Relaxed structures: LaO2

In LaO2, one O atom in 36 (5-fold site) was replaced by P or Se. All runs used one cell of 54 atoms, in which the atoms and the lattice relaxed.

LaO2 (C2/m), relaxed in HSE06:
{"group": "C2/m", "cell": {"a": 6.799, "b": 4.102, "c": 6.69, "beta": 98.04}, "sites": [["La", "4i", 0.2013, 0, 0.2305], ["O", "4i", 0.0722, 0.5, 0.429], ["O", "4i", 0.1525, 0, 0.8622]]}

LaO2 (C2/m), relaxed in r2SCAN+D4:
{"group": "C2/m", "cell": {"a": 6.795, "b": 4.118, "c": 6.665, "beta": 97.79}, "sites": [["La", "4i", 0.2007, 0, 0.2314], ["O", "4i", 0.0731, 0.5, 0.4267], ["O", "4i", 0.1534, 0, 0.8613]]}

P substituting for O (5-fold site) in LaO2 (C2/m), 1 in 36, spin-polarized, relaxed in HSE06:
54
Lattice="2.5091 6.1378 6.704 2.5091 -6.1378 6.704 7.7964 0 -6.6813" pbc="T T T"
O 4.444 0 -3.809
La 5.734 0 -1.546
La 9.108 -2.107 -1.446
La 9.108 2.107 -1.446
O 7.998 -4.102 -0.897
O 4.606 -2.041 -0.907
O 8.074 0 -0.932
O 4.606 2.041 -0.907
O 7.998 4.102 -0.897
O 5.786 0 0.839
O 9.122 -2.068 0.953
O 9.122 2.068 0.953
La 0.961 0 1.329
La 4.625 -2.016 1.526
La 8.053 0 1.549
La 4.625 2.016 1.526
La 7.989 -4.084 1.587
La 7.989 4.084 1.587
O 3.516 -4.052 2.894
O 10.351 -4.099 2.893
O 6.967 -2.025 2.906
O 3.974 0 2.908
O 10.391 0 2.875
O 6.967 2.025 2.906
O 3.516 4.052 2.894
O 10.351 4.099 2.893
P 2.558 0 3.671
O 2.388 -4.059 3.822
O 9.241 -4.077 3.838
O 9.275 0 3.819
O 2.388 4.059 3.822
O 9.241 4.077 3.838
O 5.872 -2.075 3.87
O 5.872 2.075 3.87
La 11.569 0 5.11
La 4.782 -4.081 5.155
La 8.194 -2.057 5.18
La 8.194 2.057 5.18
La 4.782 4.081 5.155
La 4.873 0 5.311
O 3.712 -2.081 5.857
O 7.178 0 5.858
O 3.712 2.081 5.857
O 4.772 -4.158 7.605
O 11.51 0 7.587
O 4.772 4.158 7.605
O 8.195 -2.065 7.664
O 4.802 0 7.706
O 8.195 2.065 7.664
La 3.687 -2.095 8.265
La 7.124 0 8.309
La 3.687 2.095 8.265
O 8.352 0 10.544
O 6.11 0 12.371

P substituting for O (5-fold site) in LaO2 (C2/m), 1 in 36, spin-polarized, relaxed in PBEsol:
54
Lattice="2.5074 6.1266 6.635 2.5074 -6.1266 6.635 7.7175 0 -6.585" pbc="T T T"
O 3.298 0 -2.804
La 5.69 0 -1.521
La 9.033 -2.109 -1.414
La 9.033 2.109 -1.414
O 7.94 -4.101 -0.863
O 4.575 -2.039 -0.891
O 8.017 0 -0.903
O 4.575 2.039 -0.891
O 7.94 4.101 -0.863
O 5.737 0 0.845
O 9.048 -2.067 0.974
O 9.048 2.067 0.974
La 0.967 0 1.334
La 4.586 -2.011 1.529
La 4.586 2.011 1.529
La 7.928 -4.078 1.598
La 7.991 0 1.556
La 7.928 4.078 1.598
O 10.292 -4.094 2.876
O 3.506 -4.048 2.851
O 6.926 -2.018 2.875
O 3.919 0 2.857
O 10.324 0 2.852
O 6.926 2.018 2.875
O 3.506 4.048 2.851
O 10.292 4.094 2.876
P 2.518 0 3.68
O 2.378 -4.058 3.801
O 9.178 -4.064 3.838
O 9.205 0 3.819
O 2.378 4.058 3.801
O 9.178 4.064 3.838
O 5.823 -2.06 3.852
O 5.823 2.06 3.852
La 4.763 -4.074 5.101
La 8.148 -2.05 5.139
La 11.505 0 5.08
La 8.148 2.05 5.139
La 4.763 4.074 5.101
La 4.854 0 5.249
O 3.7 -2.073 5.79
O 7.146 0 5.812
O 3.7 2.073 5.79
O 4.749 -4.145 7.534
O 11.442 0 7.537
O 4.749 4.145 7.534
O 8.143 -2.06 7.601
O 4.774 0 7.636
O 8.143 2.06 7.601
La 3.674 -2.087 8.185
La 7.084 0 8.241
La 3.674 2.087 8.185
O 9.424 0 9.498
O 6.111 0 12.243

P substituting for O (5-fold site) in LaO2 (C2/m), 1 in 36, spin-polarized, relaxed in r2SCAN:
54
Lattice="2.5232 6.1714 6.7065 2.5232 -6.1714 6.7065 7.798 0 -6.668" pbc="T T T"
O 3.331 0 -2.844
La 5.742 0 -1.542
La 9.117 -2.12 -1.438
La 9.117 2.12 -1.438
O 8.014 -4.126 -0.888
O 4.617 -2.055 -0.907
O 8.087 0 -0.921
O 4.617 2.055 -0.907
O 8.014 4.126 -0.888
O 5.791 0 0.848
O 9.132 -2.081 0.973
O 9.132 2.081 0.973
La 0.968 0 1.339
La 4.632 -2.027 1.537
La 4.632 2.027 1.537
La 8.002 -4.107 1.605
La 8.064 0 1.564
La 8.002 4.107 1.605
O 3.535 -4.074 2.886
O 10.381 -4.123 2.899
O 6.986 -2.032 2.905
O 3.97 0 2.897
O 10.417 0 2.877
O 6.986 2.032 2.905
O 3.535 4.074 2.886
O 10.381 4.123 2.899
P 2.562 0 3.687
O 2.395 -4.083 3.836
O 9.287 0 3.844
O 2.395 4.083 3.836
O 9.257 -4.095 3.865
O 5.875 -2.078 3.886
O 5.875 2.078 3.886
O 9.257 4.095 3.865
La 11.601 0 5.122
La 4.799 -4.103 5.156
La 8.217 -2.066 5.187
La 8.217 2.066 5.187
La 4.799 4.103 5.156
La 4.894 0 5.311
O 3.731 -2.093 5.858
O 7.204 0 5.866
O 3.731 2.093 5.858
O 4.788 -4.179 7.616
O 11.535 0 7.609
O 4.788 4.179 7.616
O 8.214 -2.075 7.68
O 4.815 0 7.719
O 8.214 2.075 7.68
La 3.702 -2.105 8.272
La 7.144 0 8.326
La 3.702 2.105 8.272
O 9.5 0 9.6
O 6.145 0 12.372

P substituting for O (5-fold site) in LaO2 (C2/m), 1 in 36, spin-polarized, relaxed in r2SCAN+D4:
54
Lattice="2.5193 6.1597 6.6892 2.5193 -6.1597 6.6892 7.7787 0 -6.648" pbc="T T T"
O 3.322 0 -2.832
La 5.73 0 -1.538
La 9.097 -2.117 -1.433
La 9.097 2.117 -1.433
O 7.996 -4.119 -0.883
O 4.607 -2.052 -0.905
O 8.07 0 -0.918
O 4.607 2.052 -0.905
O 7.996 4.119 -0.883
O 5.778 0 0.846
O 9.112 -2.078 0.975
O 9.112 2.078 0.975
La 0.966 0 1.336
La 4.62 -2.023 1.535
La 4.62 2.023 1.535
La 7.983 -4.099 1.604
La 8.046 0 1.563
La 7.983 4.099 1.604
O 3.53 -4.066 2.876
O 10.362 -4.118 2.892
O 6.972 -2.026 2.897
O 3.96 0 2.886
O 10.396 0 2.869
O 6.972 2.026 2.897
O 3.53 4.066 2.876
O 10.362 4.118 2.892
P 2.556 0 3.681
O 2.389 -4.075 3.83
O 9.265 0 3.839
O 2.389 4.075 3.83
O 9.237 -4.087 3.86
O 5.859 -2.073 3.879
O 5.859 2.073 3.879
O 9.237 4.087 3.86
La 4.79 -4.095 5.142
La 11.578 0 5.111
La 4.79 4.095 5.142
La 8.201 -2.061 5.174
La 8.201 2.061 5.174
La 4.886 0 5.297
O 3.723 -2.087 5.841
O 3.723 2.087 5.841
O 7.191 0 5.853
O 4.778 -4.171 7.597
O 11.511 0 7.592
O 4.778 4.171 7.597
O 8.197 -2.071 7.662
O 4.805 0 7.702
O 8.197 2.071 7.662
La 3.694 -2.1 8.252
La 7.129 0 8.307
La 3.694 2.1 8.252
O 9.483 0 9.575
O 6.136 0 12.338

Se substituting for O (5-fold site) in LaO2 (C2/m), 1 in 36, relaxed in HSE06:
54
Lattice="2.5183 6.1538 6.7082 2.5183 -6.1538 6.7082 7.7874 0 -6.6715" pbc="T T T"
O 4.439 0 -3.797
La 5.753 0 -1.539
La 9.105 -2.162 -1.425
La 9.105 2.162 -1.425
O 8.128 0 -0.969
O 7.981 -4.135 -0.878
O 4.606 -2.041 -0.895
O 4.606 2.041 -0.895
O 7.981 4.135 -0.878
O 5.828 0 0.821
O 9.116 -2.086 0.968
O 9.116 2.086 0.968
La 0.954 0 1.297
La 4.619 -2.014 1.541
La 4.619 2.014 1.541
La 7.98 -4.1 1.611
La 8.065 0 1.552
La 7.98 4.1 1.611
O 3.511 -4.063 2.899
O 10.35 -4.114 2.917
O 6.968 -2.029 2.922
O 4.113 0 2.868
O 10.393 0 2.881
O 6.968 2.029 2.922
O 3.511 4.063 2.899
O 10.35 4.114 2.917
Se 2.512 0 3.68
O 9.276 0 3.822
O 9.241 -4.075 3.861
O 5.886 -2.097 3.898
O 5.886 2.097 3.898
O 9.241 4.075 3.861
La 11.564 0 5.12
La 4.795 -4.089 5.162
La 8.192 -2.066 5.198
La 8.192 2.066 5.198
La 4.795 4.089 5.162
La 4.901 0 5.309
O 3.717 -2.081 5.87
O 7.175 0 5.866
O 3.717 2.081 5.87
O 4.77 -4.173 7.593
O 11.522 0 7.609
O 4.77 4.173 7.593
O 8.2 -2.065 7.685
O 4.813 0 7.708
O 8.2 2.065 7.685
La 3.696 -2.101 8.265
La 7.128 0 8.325
La 3.696 2.101 8.265
O 4.905 -2.074 10.535
O 4.905 2.074 10.535
O 8.364 0 10.561
O 6.116 0 12.377

Se substituting for O (5-fold site) in LaO2 (C2/m), 1 in 36, relaxed in PBEsol:
54
Lattice="2.5119 6.1444 6.6418 2.5119 -6.1444 6.6418 7.6991 0 -6.5796" pbc="T T T"
O 3.287 0 -2.797
La 5.703 0 -1.52
La 9.017 -2.175 -1.391
La 9.017 2.175 -1.391
O 4.57 -2.037 -0.879
O 8.07 0 -0.949
O 4.57 2.037 -0.879
O 5.775 0 0.821
O 9.028 -2.084 0.986
O 9.028 2.084 0.986
La 0.957 0 1.301
La 4.576 -2.009 1.542
La 4.576 2.009 1.542
La 7.908 -4.095 1.626
La 7.997 0 1.56
La 7.908 4.095 1.626
O 4.062 0 2.817
O 3.496 -4.06 2.856
O 10.278 -4.11 2.896
O 6.918 -2.02 2.891
O 10.314 0 2.857
O 6.918 2.02 2.891
O 3.496 4.06 2.856
O 10.278 4.11 2.896
Se 2.468 0 3.691
O 2.372 -4.079 3.809
O 9.19 0 3.82
O 2.372 4.079 3.809
O 9.165 -4.062 3.863
O 5.827 -2.082 3.879
O 5.827 2.082 3.879
O 9.165 4.062 3.863
La 4.768 -4.084 5.108
La 11.478 0 5.091
La 4.768 4.084 5.108
La 8.13 -2.058 5.158
La 4.869 0 5.247
La 8.13 2.058 5.158
O 3.699 -2.077 5.81
O 10.419 -2.002 5.807
O 7.133 0 5.826
O 10.419 2.002 5.807
O 3.699 2.077 5.81
O 4.741 -4.162 7.521
O 4.741 4.162 7.521
O 8.134 -2.06 7.621
O 4.774 0 7.636
O 11.431 0 7.559
O 8.134 2.06 7.621
La 3.679 -2.097 8.19
La 3.679 2.097 8.19
La 7.077 0 8.26
O 9.423 0 9.521
O 6.107 0 12.251

Se substituting for O (5-fold site) in LaO2 (C2/m), 1 in 36, relaxed in r2SCAN:
54
Lattice="2.5318 6.19 6.7126 2.5318 -6.19 6.7126 7.7869 0 -6.6599" pbc="T T T"
O 4.447 0 -3.801
O 3.324 0 -2.835
La 5.758 0 -1.537
La 9.111 -2.178 -1.416
La 9.111 2.178 -1.416
O 8.141 0 -0.961
O 7.994 -4.163 -0.866
O 4.617 -2.055 -0.896
O 4.617 2.055 -0.896
O 7.994 4.163 -0.866
O 5.833 0 0.827
O 9.123 -2.1 0.989
O 9.123 2.1 0.989
La 0.957 0 1.305
La 7.99 -4.124 1.631
La 4.624 -2.027 1.552
La 8.075 0 1.568
La 4.624 2.027 1.552
La 7.99 4.124 1.631
O 3.529 -4.087 2.89
O 10.378 -4.144 2.923
O 6.985 -2.033 2.921
O 4.127 0 2.858
O 10.417 0 2.883
O 6.985 2.033 2.921
O 3.529 4.087 2.89
O 10.378 4.144 2.923
Se 2.522 0 3.693
O 2.392 -4.104 3.844
O 9.284 0 3.848
O 2.392 4.104 3.844
O 9.255 -4.094 3.889
O 5.887 -2.104 3.915
O 5.887 2.104 3.915
O 9.255 4.094 3.889
La 11.589 0 5.134
La 4.809 -4.113 5.164
La 8.212 -2.075 5.207
La 8.212 2.075 5.207
La 4.809 4.113 5.164
La 4.921 0 5.312
O 3.734 -2.093 5.874
O 7.201 0 5.878
O 3.734 2.093 5.874
O 4.783 -4.197 7.603
O 11.542 0 7.633
O 4.783 4.197 7.603
O 8.216 -2.076 7.704
O 4.825 0 7.724
O 8.216 2.076 7.704
La 3.711 -2.114 8.275
La 7.147 0 8.345
La 3.711 2.114 8.275
O 6.149 0 12.379

Se substituting for O (5-fold site) in LaO2 (C2/m), 1 in 36, relaxed in r2SCAN+D4:
54
Lattice="2.5278 6.175 6.6957 2.5278 -6.175 6.6957 7.7701 0 -6.6414" pbc="T T T"
O 7.835 -2.035 -3.78
O 4.437 0 -3.794
O 7.835 2.035 -3.78
O 3.314 0 -2.823
La 5.747 0 -1.535
La 9.095 -2.17 -1.412
La 9.095 2.17 -1.412
O 8.127 0 -0.958
O 7.978 -4.151 -0.863
O 4.606 -2.05 -0.894
O 4.606 2.05 -0.894
O 7.978 4.151 -0.863
O 5.821 0 0.823
O 9.104 -2.094 0.991
O 9.104 2.094 0.991
La 0.951 0 1.301
La 4.612 -2.021 1.55
La 4.612 2.021 1.55
La 7.972 -4.112 1.629
La 8.056 0 1.568
La 7.972 4.112 1.629
O 3.524 -4.075 2.879
O 6.973 -2.025 2.911
O 4.136 0 2.859
O 10.397 0 2.876
O 6.973 2.025 2.911
O 3.524 4.075 2.879
Se 2.524 0 3.678
O 2.387 -4.093 3.837
O 9.264 0 3.844
O 2.387 4.093 3.837
O 9.237 -4.084 3.883
O 5.875 -2.102 3.909
O 5.875 2.102 3.909
O 9.237 4.084 3.883
La 4.801 -4.103 5.149
La 11.567 0 5.121
La 4.801 4.103 5.149
La 8.198 -2.071 5.194
La 8.198 2.071 5.194
La 4.914 0 5.301
O 3.728 -2.085 5.858
O 7.19 0 5.864
O 3.728 2.085 5.858
O 4.773 -4.187 7.584
O 11.513 0 7.615
O 4.773 4.187 7.584
O 8.199 -2.072 7.686
O 4.814 0 7.71
O 8.199 2.072 7.686
La 3.702 -2.109 8.257
La 7.132 0 8.327
La 3.702 2.109 8.257
O 6.139 0 12.344
